Relaxed structures: K2RhO2F

In K2RhO2F, every Rh atom was replaced by Al, Co, Ga or Ru. Each began in the structure of K2RhO2F, and the atoms and the lattice relaxed within its symmetry.

K2RhO2F (P-3m1), relaxed in BEEF-vdW (VASP):
{"group": "P-3m1", "cell": {"a": 3.342, "c": 9.211}, "sites": [["F", "1b", 0, 0, 0.5], ["K", "2d", "1/3", "2/3", 0.3091], ["O", "2d", "1/3", "2/3", 0.8978], ["Rh", "1a", 0, 0, 0]]}

K2RhO2F (P-3m1), relaxed in PBE0 (VASP):
{"group": "P-3m1", "cell": {"a": 3.248, "c": 9.126}, "sites": [["F", "1b", 0, 0, 0.5], ["K", "2d", "1/3", "2/3", 0.3095], ["O", "2d", "1/3", "2/3", 0.898], ["Rh", "1a", 0, 0, 0]]}

K2AlO2F (P-3m1), relaxed in PBEsol (our DFT code):
{"group": "P-3m1", "cell": {"a": 3.049, "c": 9.421}, "sites": [["Al", "1a", 0, 0, 0], ["F", "1b", 0, 0, 0.5], ["K", "2d", "1/3", "2/3", 0.3121], ["O", "2d", "1/3", "2/3", 0.8973]]}

K2AlO2F (P-3m1), relaxed in BEEF-vdW (VASP):
{"group": "P-3m1", "cell": {"a": 3.11, "c": 9.643}, "sites": [["Al", "1a", 0, 0, 0], ["F", "1b", 0, 0, 0.5], ["K", "2d", "1/3", "2/3", 0.311], ["O", "2d", "1/3", "2/3", 0.8993]]}

K2AlO2F (P-3m1), relaxed in HSE06 (our DFT code):
{"group": "P-3m1", "cell": {"a": 3.048, "c": 9.5}, "sites": [["Al", "1a", 0, 0, 0], ["F", "1b", 0, 0, 0.5], ["K", "2d", "1/3", "2/3", 0.3113], ["O", "2d", "1/3", "2/3", 0.8988]]}

K2CoO2F (P-3m1), unstable to distortion according to a learned potential, relaxed in PBEsol (our DFT code):
{"group": "P-3m1", "cell": {"a": 3.072, "c": 9.1}, "sites": [["Co", "1a", 0, 0, 0], ["F", "1b", 0, 0, 0.5], ["K", "2d", "1/3", "2/3", 0.3062], ["O", "2d", "1/3", "2/3", 0.903]]}

K2CoO2F (P-3m1), unstable to distortion according to a learned potential, relaxed in BEEF-vdW (VASP):
{"group": "P-3m1", "cell": {"a": 3.161, "c": 9.355}, "sites": [["Co", "1a", 0, 0, 0], ["F", "1b", 0, 0, 0.5], ["K", "2d", "1/3", "2/3", 0.3066], ["O", "2d", "1/3", "2/3", 0.902]]}

K2CoO2F (P-3m1), unstable to distortion according to a learned potential, relaxed in HSE06 (our DFT code):
{"group": "P-3m1", "cell": {"a": 3.057, "c": 9.306}, "sites": [["Co", "1a", 0, 0, 0], ["F", "1b", 0, 0, 0.5], ["K", "2d", "1/3", "2/3", 0.3076], ["O", "2d", "1/3", "2/3", 0.9015]]}

K2GaO2F (P-3m1), relaxed in PBEsol (our DFT code):
{"group": "P-3m1", "cell": {"a": 3.151, "c": 9.363}, "sites": [["F", "1b", 0, 0, 0.5], ["Ga", "1a", 0, 0, 0], ["K", "2d", "1/3", "2/3", 0.3141], ["O", "2d", "1/3", "2/3", 0.8922]]}

K2GaO2F (P-3m1), relaxed in BEEF-vdW (VASP):
{"group": "P-3m1", "cell": {"a": 3.233, "c": 9.589}, "sites": [["F", "1b", 0, 0, 0.5], ["Ga", "1a", 0, 0, 0], ["K", "2d", "1/3", "2/3", 0.3133], ["O", "2d", "1/3", "2/3", 0.8934]]}

K2GaO2F (P-3m1), relaxed in PBE0 (VASP):
{"group": "P-3m1", "cell": {"a": 3.154, "c": 9.473}, "sites": [["F", "1b", 0, 0, 0.5], ["Ga", "1a", 0, 0, 0], ["K", "2d", "1/3", "2/3", 0.3134], ["O", "2d", "1/3", "2/3", 0.8941]]}

K2GaO2F (P-3m1), relaxed in HSE06 (our DFT code):
{"group": "P-3m1", "cell": {"a": 3.149, "c": 9.457}, "sites": [["F", "1b", 0, 0, 0.5], ["Ga", "1a", 0, 0, 0], ["K", "2d", "1/3", "2/3", 0.3134], ["O", "2d", "1/3", "2/3", 0.8941]]}

K2RuO2F (P-3m1), spin-polarized, relaxed in PBEsol (our DFT code):
{"group": "P-3m1", "cell": {"a": 3.273, "c": 8.912}, "sites": [["F", "1b", 0, 0, 0.5], ["K", "2d", "1/3", "2/3", 0.3092], ["O", "2d", "1/3", "2/3", 0.9018], ["Ru", "1a", 0, 0, 0]]}

K2RuO2F (P-3m1), spin-polarized, relaxed in BEEF-vdW (VASP):
{"group": "P-3m1", "cell": {"a": 3.347, "c": 9.223}, "sites": [["F", "1b", 0, 0, 0.5], ["K", "2d", "1/3", "2/3", 0.3096], ["O", "2d", "1/3", "2/3", 0.8999], ["Ru", "1a", 0, 0, 0]]}

K2RuO2F (P-3m1), spin-polarized, relaxed in HSE06 (our DFT code):
{"group": "P-3m1", "cell": {"a": 3.257, "c": 9.195}, "sites": [["F", "1b", 0, 0, 0.5], ["K", "2d", "1/3", "2/3", 0.3117], ["O", "2d", "1/3", "2/3", 0.8947], ["Ru", "1a", 0, 0, 0]]}

K2AlO2F (P-3m1), held on the lattice of K2RhO2F, relaxed in r2SCAN (our DFT code):
{"group": "P-3m1", "cell": {"a": 3.262, "c": 9.041}, "sites": [["Al", "1a", 0, 0, 0], ["F", "1b", 0, 0, 0.5], ["K", "2d", "1/3", "2/3", 0.3138], ["O", "2d", "1/3", "2/3", 0.8988]]}

K2AlO2F (P-3m1), held on the lattice of K2RhO2F, relaxed in PBEsol (our DFT code):
{"group": "P-3m1", "cell": {"a": 3.262, "c": 8.913}, "sites": [["Al", "1a", 0, 0, 0], ["F", "1b", 0, 0, 0.5], ["K", "2d", "1/3", "2/3", 0.3142], ["O", "2d", "1/3", "2/3", 0.8976]]}

K2AlO2F (P-3m1), held on the lattice of K2RhO2F, relaxed in BEEF-vdW (VASP):
{"group": "P-3m1", "cell": {"a": 3.342, "c": 9.21}, "sites": [["Al", "1a", 0, 0, 0], ["F", "1b", 0, 0, 0.5], ["K", "2d", "1/3", "2/3", 0.3132], ["O", "2d", "1/3", "2/3", 0.8996]]}

K2AlO2F (P-3m1), held on the lattice of K2RhO2F, relaxed in HSE06 (our DFT code):
{"group": "P-3m1", "cell": {"a": 3.245, "c": 9.109}, "sites": [["Al", "1a", 0, 0, 0], ["F", "1b", 0, 0, 0.5], ["K", "2d", "1/3", "2/3", 0.3131], ["O", "2d", "1/3", "2/3", 0.8993]]}
